Relaxed structures: Ag2SiS3

In Ag2SiS3, every S atom was replaced by O, Se or Te. Each began in the structure of Ag2SiS3, and the atoms and the lattice relaxed within its symmetry.

Ag2SiO3 (P21/c), relaxed in r2SCAN:
{"group": "P2_1/c", "cell": {"a": 6.435, "b": 5.523, "c": 11.421, "beta": 123.95}, "sites": [["Ag", "4e", 0.0454, 0.1117, 0.6248], ["Ag", "4e", 0.2327, 0.625, 0.6969], ["O", "4e", 0.1408, 0.2215, 0.3532], ["O", "4e", 0.3587, 0.6575, 0.4785], ["O", "4e", 0.3696, 0.2182, 0.1361], ["Si", "4e", 0.3562, 0.1477, 0.9954]]}

Ag2SiSe3 (P21/c), relaxed in PBEsol:
{"group": "P2_1/c", "cell": {"a": 6.719, "b": 6.867, "c": 13.646, "beta": 117.6}, "sites": [["Ag", "4e", 0.0189, 0.6385, 0.8626], ["Ag", "4e", 0.2706, 0.0474, 0.264], ["Se", "4e", 0.0261, 0.2465, 0.3456], ["Se", "4e", 0.3428, 0.6822, 0.5271], ["Se", "4e", 0.3856, 0.1914, 0.6537], ["Si", "4e", 0.3382, 0.1551, 0.9986]]}

Ag2SiSe3 (P21/c), held on the lattice of Ag2SiS3, relaxed in PBEsol:
{"group": "P2_1/c", "cell": {"a": 6.499, "b": 6.54, "c": 13.074, "beta": 117.55}, "sites": [["Ag", "4e", 0.0171, 0.6168, 0.8804], ["Ag", "4e", 0.2558, 0.0811, 0.2741], ["Se", "4e", 0.0036, 0.7277, 0.6505], ["Se", "4e", 0.356, 0.6966, 0.5372], ["Se", "4e", 0.4074, 0.1811, 0.6631], ["Si", "4e", 0.3348, 0.1521, 0.0025]]}

Ag2SiSe3 (P21/c), held on the lattice of Ag2SiS3, relaxed in r2SCAN:
{"group": "P2_1/c", "cell": {"a": 6.641, "b": 6.656, "c": 13.231, "beta": 118.15}, "sites": [["Ag", "4e", 0.0215, 0.6206, 0.8773], ["Ag", "4e", 0.262, 0.0724, 0.2685], ["Se", "4e", 0.0084, 0.2328, 0.8471], ["Se", "4e", 0.3576, 0.6882, 0.5354], ["Se", "4e", 0.396, 0.1796, 0.656], ["Si", "4e", 0.3359, 0.153, 0.0003]]}
